Relaxed structures: Fe4Co5Pt

In Fe4Co5Pt, every Pt atom was replaced by Ni or Pd. Each began in the structure of Fe4Co5Pt, and the atoms and the lattice relaxed within its symmetry.

Fe4Co5Pt (Cmmm), spin-polarized, unstable to distortion according to a learned potential, relaxed in PBEsol (GPAW):
{"group": "Cmmm", "cell": {"a": 2.81, "b": 4.122, "c": 20.015}, "sites": [["Co", "2a", 0, 0, 0], ["Co", "4k", 0, 0, 0.1957], ["Co", "4k", 0, 0, 0.3897], ["Fe", "4l", 0, 0.5, 0.0978], ["Fe", "4l", 0, 0.5, 0.2937], ["Pt", "2c", 0, 0.5, 0.5]]}
